Tetragonal BaPtGa from first principles

This crystal was built from BaPdGa (P4/nmm) by replacing Pd by Pt.

PBEsol: plane-wave DFT, gave the structure
MACE-MPA-0: machine-learned potential, relaxed for itself

Computing times, on virtual CPUs of a shared AMD EPYC server
Method | k-points | One run
PBEsol | 8×8×5 | 31 s on 1 CPU
r2SCAN | 8×8×5 | 33 s on 1 CPU
HSE06 | 7×7×4 | 43 s on 4 CPUs
HISS | 7×7×4 | 46 s on 4 CPUs
MACE-MPA-0 | n/a | under 1 s on 1 CPU
One run is the wall time to compute the 6-atom cell from scratch, at fixed geometry with those k-points, plus any analysis of its bands, orbitals and charges, which differs between methods.

A machine-learned potential finds that this structure, once disturbed, distorts and gains at least 7 meV per atom. The plasma energy is the unscreened one, from the bands' slopes on the Fermi surface, which was sampled on a fine grid of its own, and not on the k-mesh. It is not the plasmon's energy, which is shifted by transitions between bands. Among metals that have been measured, Drude fits to optical data mostly come within 10% of such values for simple and noble metals. They are up to about 40% lower for transition metals and their compounds, and lower still for strongly correlated ones. The mean over directions is a root mean square. Spin-orbit coupling can matter with Pt: in tests on metals with 5d elements, it lowered the plasma energy by 5% typically and 17% at most. The product ρλ of resistivity and mean free path follows from the Fermi surface alone, which was sampled on a fine grid of its own, and not on the k-mesh. It assumes one mean free path λ for all electrons, and gives neither ρ nor λ by itself. The smaller it is, the less resistivity a thin film's or wire's surfaces add. As a guide to real films it is rough: among metals that have been measured, fits to resistivity against thickness match it for some, and are larger for most, at times tenfold. The mean over directions is a harmonic one. Spin-orbit coupling can matter with Pt: in tests on W and Pt, it raised ρλ by 10 to 25%.

The crystal is tetragonal (P4/nmm). Its primitive cell in extended XYZ format, in Å:
6
Lattice="4.5819 0 0 0 4.5819 0 0 0 7.62" pbc="T T T"
Ga 2.291 0 6.456
Ga 0 2.291 1.164
Pt 0 0 0
Pt 2.291 2.291 0
Ba 2.291 0 2.353
Ba 0 2.291 5.267

Property | PBEsol | MACE-MPA-0
Formation energy (eV/atom) | −0.677 | −0.689
Volume per atom (Å³) | 26.66 | 28.88
Drude plasma energy (mean over directions), in eV | 3.71 | n/a
Resistivity times mean free path, ρλ (mean over directions), in 10⁻¹⁶ Ω m² | 17.0 | n/a

It has no band gap in PBEsol. It has none in HSE06 or HISS either.

At 0 K, PBEsol finds it unstable, with imaginary vibration at the zone centre (down to 33i cm⁻¹).